Relaxed structures: Ti2W2C3

One point defect at a time was put into Ti2W2C3: C vacancy (next to 6 W); C vacancy (next to 6 Ti); W-on-Ti antisite (6-fold site). The perfect cell has 28 atoms. Its lattice was held, and the atoms relaxed.

Ti2W2C3 (R3m), relaxed in r2SCAN:
{"group": "R3m", "cell": {"a": 3.048, "c": 29.619}, "sites": [["C", "3a", 0, 0, 0.0855], ["C", "3a", 0, 0, 0.5037], ["C", "3a", 0, 0, 0.9958], ["Ti", "3a", 0, 0, 0.373], ["Ti", "3a", 0, 0, 0.6258], ["W", "3a", 0, 0, 0.2087], ["W", "3a", 0, 0, 0.7925]]}

Ti2W2C3 (R3m), relaxed in PBEsol:
{"group": "R3m", "cell": {"a": 3.031, "c": 29.417}, "sites": [["C", "3a", 0, 0, 0.0848], ["C", "3a", 0, 0, 0.5037], ["C", "3a", 0, 0, 0.996], ["Ti", "3a", 0, 0, 0.3732], ["Ti", "3a", 0, 0, 0.626], ["W", "3a", 0, 0, 0.209], ["W", "3a", 0, 0, 0.7923]]}

Ti2W2C3 (R3m), relaxed in r2SCAN+D3(BJ)-ATM+SOC:
{"group": "R3m", "cell": {"a": 3.039, "c": 29.556}, "sites": [["C", "3a", 0, 0, 0.0042], ["C", "3a", 0, 0, 0.4963], ["C", "3a", 0, 0, 0.9147], ["Ti", "3a", 0, 0, 0.3743], ["Ti", "3a", 0, 0, 0.6268], ["W", "3a", 0, 0, 0.2076], ["W", "3a", 0, 0, 0.791]]}

A neutral C vacancy (next to 6 W) in Ti2W2C3 (R3m), 28-atom cell, relaxed in r2SCAN:
{"group": "R3m", "cell": {"a": 6.097, "c": 29.619}, "sites": [["C", "3a", 0, 0, 0.4128], ["C", "3a", 0, 0, 0.5049], ["C", "9b", 0.0015, 0.5008, 0.4149], ["C", "9b", 0.1675, 0.3351, 0.838], ["C", "9b", 0.1692, 0.3384, 0.3282], ["Ti", "3a", 0, 0, 0.1274], ["Ti", "3a", 0, 0, 0.8737], ["Ti", "9b", 0.0017, 0.5009, 0.1255], ["Ti", "9b", 0.1672, 0.3344, 0.2086], ["W", "3a", 0, 0, 0.2939], ["W", "3a", 0, 0, 0.7045], ["W", "9b", 0.0114, 0.5057, 0.707], ["W", "9b", 0.1804, 0.3608, 0.6266]]}

A neutral C vacancy (next to 6 W) in Ti2W2C3 (R3m), 28-atom cell, relaxed in PBEsol:
{"group": "R3m", "cell": {"a": 6.062, "c": 29.417}, "sites": [["C", "3a", 0, 0, 0.4133], ["C", "3a", 0, 0, 0.5047], ["C", "9b", 0.0012, 0.5006, 0.4153], ["C", "9b", 0.1673, 0.3346, 0.8377], ["C", "9b", 0.1692, 0.3384, 0.3284], ["Ti", "3a", 0, 0, 0.127], ["Ti", "3a", 0, 0, 0.8737], ["Ti", "9b", 0.0015, 0.5007, 0.1257], ["Ti", "9b", 0.1671, 0.3341, 0.2084], ["W", "3a", 0, 0, 0.2934], ["W", "3a", 0, 0, 0.7053], ["W", "9b", 0.0093, 0.5046, 0.7071], ["W", "9b", 0.1796, 0.3591, 0.6263]]}

A neutral C vacancy (next to 6 W) in Ti2W2C3 (R3m), 28-atom cell, relaxed in r2SCAN+D3(BJ)-ATM+SOC:
{"group": "R3m", "cell": {"a": 6.077, "c": 29.556}, "sites": [["C", "3a", 0, 0, 0.4951], ["C", "3a", 0, 0, 0.5872], ["C", "9b", 0.0017, 0.5008, 0.4953], ["C", "9b", 0.0047, 0.5024, 0.0049], ["C", "9b", 0.1674, 0.3349, 0.9183], ["Ti", "3a", 0, 0, 0.1262], ["Ti", "3a", 0, 0, 0.8727], ["Ti", "9b", 0.0011, 0.5005, 0.1246], ["Ti", "9b", 0.1675, 0.3351, 0.2078], ["W", "3a", 0, 0, 0.2953], ["W", "3a", 0, 0, 0.7065], ["W", "9b", 0.026, 0.513, 0.707], ["W", "9b", 0.1726, 0.3452, 0.6265]]}

A neutral C vacancy (next to 6 Ti) in Ti2W2C3 (R3m), 28-atom cell, relaxed in r2SCAN:
{"group": "R3m", "cell": {"a": 6.097, "c": 29.619}, "sites": [["C", "3a", 0, 0, 0.4985], ["C", "3a", 0, 0, 0.9218], ["C", "9b", 0.0013, 0.5006, 0.4956], ["C", "9b", 0.003, 0.5015, 0.914], ["C", "9b", 0.1676, 0.3352, 0.3375], ["Ti", "3a", 0, 0, 0.3735], ["Ti", "3a", 0, 0, 0.6273], ["Ti", "9b", 0.0086, 0.5043, 0.3755], ["Ti", "9b", 0.1713, 0.3425, 0.9576], ["W", "3a", 0, 0, 0.2049], ["W", "3a", 0, 0, 0.7909], ["W", "9b", 0.1678, 0.3355, 0.1232], ["W", "9b", 0.1744, 0.3487, 0.5429]]}

A neutral C vacancy (next to 6 Ti) in Ti2W2C3 (R3m), 28-atom cell, relaxed in PBEsol:
{"group": "R3m", "cell": {"a": 6.062, "c": 29.417}, "sites": [["C", "3a", 0, 0, 0.4981], ["C", "3a", 0, 0, 0.9203], ["C", "9b", 0.002, 0.501, 0.4958], ["C", "9b", 0.0034, 0.5017, 0.9148], ["C", "9b", 0.1672, 0.3344, 0.3373], ["Ti", "3a", 0, 0, 0.3734], ["Ti", "3a", 0, 0, 0.6271], ["Ti", "9b", 0.0087, 0.5043, 0.3752], ["Ti", "9b", 0.1703, 0.3406, 0.9579], ["W", "3a", 0, 0, 0.2054], ["W", "3a", 0, 0, 0.7902], ["W", "9b", 0.168, 0.3359, 0.1234], ["W", "9b", 0.1712, 0.3424, 0.5427]]}

A neutral C vacancy (next to 6 Ti) in Ti2W2C3 (R3m), 28-atom cell, relaxed in r2SCAN+D3(BJ)-ATM+SOC:
{"group": "R3m", "cell": {"a": 6.077, "c": 29.556}, "sites": [["C", "3a", 0, 0, 0.0777], ["C", "3a", 0, 0, 0.5013], ["C", "9b", 0.0019, 0.5009, 0.9958], ["C", "9b", 0.1672, 0.3345, 0.8377], ["C", "9b", 0.1679, 0.3359, 0.4192], ["Ti", "3a", 0, 0, 0.3729], ["Ti", "3a", 0, 0, 0.6265], ["Ti", "9b", 0.0092, 0.5046, 0.3756], ["Ti", "9b", 0.1706, 0.3413, 0.9578], ["W", "3a", 0, 0, 0.2096], ["W", "3a", 0, 0, 0.7948], ["W", "9b", 0.0022, 0.5011, 0.2105], ["W", "9b", 0.017, 0.5085, 0.7904]]}

A neutral W-on-Ti antisite (6-fold site) in Ti2W2C3 (R3m), 28-atom cell, relaxed in r2SCAN:
{"group": "R3m", "cell": {"a": 6.097, "c": 29.619}, "sites": [["C", "3a", 0, 0, 0.414], ["C", "3a", 0, 0, 0.5053], ["C", "3a", 0, 0, 0.9957], ["C", "9b", 0.1679, 0.3358, 0.3293], ["C", "9b", 0.1682, 0.3365, 0.8377], ["C", "9b", 0.1683, 0.3365, 0.7477], ["Ti", "3a", 0, 0, 0.8733], ["Ti", "9b", 0.0037, 0.5019, 0.127], ["Ti", "9b", 0.1677, 0.3355, 0.2085], ["W", "3a", 0, 0, 0.1284], ["W", "3a", 0, 0, 0.292], ["W", "3a", 0, 0, 0.7077], ["W", "9b", 0.0006, 0.5003, 0.2918], ["W", "9b", 0.1681, 0.3363, 0.0393]]}

A neutral W-on-Ti antisite (6-fold site) in Ti2W2C3 (R3m), 28-atom cell, relaxed in PBEsol:
{"group": "R3m", "cell": {"a": 6.062, "c": 29.417}, "sites": [["C", "3a", 0, 0, 0.4147], ["C", "3a", 0, 0, 0.5049], ["C", "3a", 0, 0, 0.9959], ["C", "9b", 0.1678, 0.3356, 0.3293], ["C", "9b", 0.168, 0.336, 0.7482], ["C", "9b", 0.168, 0.3361, 0.8375], ["Ti", "3a", 0, 0, 0.8733], ["Ti", "9b", 0.0031, 0.5015, 0.1269], ["Ti", "9b", 0.1678, 0.3356, 0.2083], ["W", "3a", 0, 0, 0.1283], ["W", "3a", 0, 0, 0.2917], ["W", "3a", 0, 0, 0.7076], ["W", "9b", 0.0001, 0.5, 0.2915], ["W", "9b", 0.1681, 0.3363, 0.0395]]}

A neutral W-on-Ti antisite (6-fold site) in Ti2W2C3 (R3m), 28-atom cell, relaxed in r2SCAN+D3(BJ)-ATM+SOC:
{"group": "R3m", "cell": {"a": 6.077, "c": 29.556}, "sites": [["C", "3a", 0, 0, 0.0857], ["C", "3a", 0, 0, 0.5041], ["C", "3a", 0, 0, 0.9947], ["C", "9b", 0.003, 0.5015, 0.9957], ["C", "9b", 0.003, 0.5015, 0.504], ["C", "9b", 0.0034, 0.5017, 0.0855], ["Ti", "3a", 0, 0, 0.6266], ["Ti", "9b", 0.0021, 0.501, 0.6248], ["Ti", "9b", 0.1685, 0.3371, 0.7064], ["W", "3a", 0, 0, 0.2084], ["W", "3a", 0, 0, 0.3717], ["W", "3a", 0, 0, 0.7918], ["W", "9b", 0.0041, 0.502, 0.7942], ["W", "9b", 0.1668, 0.3335, 0.5418]]}
